Computed properties of Ti2Ta2SSe7 (P3m1)

Ti2Ta2SSe7 was modelled from Hf2Ta2SSe7 (P3m1; itself made from HfSe2 by substitution) by replacing Hf by Ti.

Method
r2SCAN+D3(BJ): meta-GGA DFT (VASP), gave the structure
HSE06+D3(BJ): hybrid DFT (VASP), at the r2SCAN+D3(BJ) geometry
rev-vdW-DF2: plane-wave DFT (VASP), relaxed for itself

Computing times, on virtual CPUs of a shared Intel Xeon server
Method | k-points | One run
r2SCAN+D3(BJ) (VASP) | 11×11×2 | 2.9 min on 6 CPUs
rev-vdW-DF2 (VASP) | 11×11×2 | 3.5 min on 12 CPUs
OFR2 (VASP) | 11×11×2 | 2.7 min on 4 CPUs
HSE06+D3(BJ) (VASP) | 10×10×2 | 27 min on 16 CPUs
One run is the wall time to compute the 12-atom cell from scratch, at fixed geometry with those k-points, plus any analysis of its bands, orbitals and charges, which differs between methods. HSE06+D3(BJ) (VASP) takes its exact exchange from every second k-point along each axis.

The formation energy's elemental references include the S8 molecule. HSE06+D3(BJ) tends to make a metal's bands too wide and its moments too large, so a GGA is often nearer to measurement. The density of states is a broadened average over interpolated bands, and can be 20% or more from the value at the Fermi level itself.

Structure
The crystal is trigonal (P3m1). Its primitive cell in POSCAR format:
Ti2Ta2SSe7
1.0
3.493 0 0
-1.7465 3.025 0
0 0 24.4637
S Se Ti Ta
1 7 2 2
Direct
0 0 0.938
0 0 0.1877
0.6667 0.3333 0.0643
0 0 0.436
0.6667 0.3333 0.3135
0 0 0.684
0.6667 0.3333 0.5619
0.6667 0.3333 0.8172
0.3333 0.6667 0.2508
0.3333 0.6667 0.4988
0.3333 0.6667 0.9972
0.3333 0.6667 0.7505

Properties
Formation energy (eV/atom): r2SCAN+D3(BJ) gives −1.146, rev-vdW-DF2 gives −1.019
Volume per atom (Å³): r2SCAN+D3(BJ) gives 21.54, rev-vdW-DF2 gives 21.29
Density of states within 0.4 eV of E_F (states/eV per atom): r2SCAN+D3(BJ) gives 0.40, HSE06+D3(BJ) gives 0.32, rev-vdW-DF2 gives 0.44

It has no band gap in r2SCAN+D3(BJ), and the states at the Fermi level are mainly Ta d and Ti d. It has none in HSE06+D3(BJ) either.